Ca3Mg2Ge4 (C2/m)

Ca3Mg2Ge4 was built from Ba3In2Ge4 (C2/m) by replacing Ba by Ca, then replacing In by Mg.

Method
VASP relaxed the cell in r2SCAN, with PBE PAW potentials (Mg, Ca_sv, Ge_d), a 500 eV cutoff, Gaussian smearing of 0.1 eV. A copy was also relaxed with PBEsol (GPAW) and the machine-learned potential SevenNet-0.

Computing times, on virtual CPUs of a shared Intel Xeon server
Method | k-points | One run
r2SCAN (VASP) | 7×7×4 | not given
r2SCAN (GPAW) | 7×7×4 | 8.4 min on 8 CPUs
PBEsol (GPAW) | 7×7×4 | 3.2 min on 6 CPUs
MS-B86bl (VASP) | 7×7×4 | not given
SevenNet-0 | n/a | under 1 s on 1 CPU
One run is the wall time to compute the 9-atom cell from scratch, at fixed geometry with those k-points, plus any analysis of its bands, orbitals and charges, which differs between methods.

The density of states is a broadened average over interpolated bands, and can be 20% or more from the value at the Fermi level itself.

Properties
Property | r2SCAN | PBEsol | SevenNet-0
Formation energy (eV/atom) | −0.572 | −0.526 | −0.551
Volume per atom (Å³) | 23.27 | 22.94 | 23.71
Bulk modulus (GPa) | n/a | n/a | 45
Density of states at E_F (states/eV per atom) | 0.24 | 0.29 | n/a

It has no band gap in r2SCAN, and the states at the Fermi level are mainly Ge p and Ca d.

Stability
At 0 K, SevenNet-0 finds no imaginary vibration in a supercell of 72 atoms.

Structure
The crystal is monoclinic (C2/m). Its primitive cell in POSCAR format:
Ca3Mg2Ge4
1.0
5.9066 -2.1441 0.1642
5.9066 2.1441 0.1642
-2.7535 0 8.1923
Ge Mg Ca
4 2 3
Direct
0.0755 0.0755 0.4128
0.9245 0.9245 0.5872
0.2883 0.2883 0.9405
0.7117 0.7117 0.0595
0.307 0.307 0.6366
0.693 0.693 0.3634
0 0 0
0.3911 0.3911 0.2973
0.6089 0.6089 0.7027